Crystal record: Gd3Al3B2Si (P63/mmc)

The starting structure is that of CaAlSi (P63/mmc), with Ca replaced by Gd, and the Si on one of its sites replaced by B.

VASP relaxed the atoms and the lattice in PBE+U, with PBE PAW potentials (B, Al, Si, Gd), a 520 eV cutoff, Gaussian smearing of 0.1 eV, U = 6 eV on Gd f and 8×8×1 k-points along the computed cell's own vectors. The spins are collinear and spin–orbit coupling is left out, so no moment has an orbital part. An atom's moment is the part within a sphere round it, so the atoms' moments needn't add up to the cell's. In a test, a search of spin orders like the one below ended with antiparallel spins for three in four known antiferromagnets, and with parallel ones for seven in eight ferromagnets.

Computing times, on virtual CPUs of a shared Intel Xeon server
Method | k-points | Work | Runs | Total CPU time
PBE+U (VASP) | 8×8×1 | 1 cell of 18 atoms, relaxed | 6 | 5.1 h
A total includes any relaxation, mostly from another method's geometry, and further runs for band edges, spin states, other properties or references, whose cells and meshes can differ.

The PBE+U formation energy is against the pure elements, each relaxed by the same method, and has no fitted corrections. In a test on known compounds, such values lay typically 0.05 eV per atom from measured enthalpies, and over 0.18 in one case of ten. It doesn't show whether the crystal is stable against other compounds.

The crystal is hexagonal (P63/mmc). Its 18-atom cell in JSON:
{"lattice_angstrom": [[3.9491, 0.0, 0.0], [-1.9746, 3.42, 0.0], [0.0, 0.0, 24.7674]], "species": ["B", "B", "B", "B", "Al", "Al", "Al", "Al", "Al", "Al", "Si", "Si", "Gd", "Gd", "Gd", "Gd", "Gd", "Gd"], "fractional": [[0.6667, 0.3333, 0.0797], [0.6667, 0.3333, 0.4203], [0.3333, 0.6667, 0.5797], [0.3333, 0.6667, 0.9203], [0.6667, 0.3333, 0.9174], [0.6667, 0.3333, 0.75], [0.6667, 0.3333, 0.5826], [0.3333, 0.6667, 0.4174], [0.3333, 0.6667, 0.25], [0.3333, 0.6667, 0.0826], [0.6667, 0.3333, 0.25], [0.3333, 0.6667, 0.75], [0.0, 0.0, 0.837], [0.0, 0.0, 0.337], [0.0, 0.0, 0.663], [0.0, 0.0, 0.5], [0.0, 0.0, 0.163], [0.0, 0.0, 0.0]]}

Spin moments in μB, in the same order of atoms:
PBE+U: −0.05 0.05 0.05 −0.05 0.00 0.00 0.00 0.00 0.00 0.00 0.00 0.00 6.92 −6.92 −6.92 −6.94 6.92 6.94

Property | Method and value
Net spin moment of the 18-atom cell | PBE+U gives 0.00 μB
Formation energy | PBE+U gives −0.358 eV/atom
Volume | PBE+U gives 18.58 Å³ per atom

In PBE+U the state given has antiparallel spins that cancel, and no gap or one of under 0.1 eV. Its spins started with sizes of 7 μB on Gd. The crystal was first relaxed from a start with parallel spins, and two other patterns of signs were then tried at that geometry. The lower lay 7 meV per atom of Gd below the first state, so it was relaxed in its turn and is the one given. The first had parallel spins, with a net moment of 43.07 μB for this cell. So small a difference leaves the true order open. The relaxation kept the symmetry of the atoms and their starting spins. Any distortions of under 0.02 Å were then averaged out.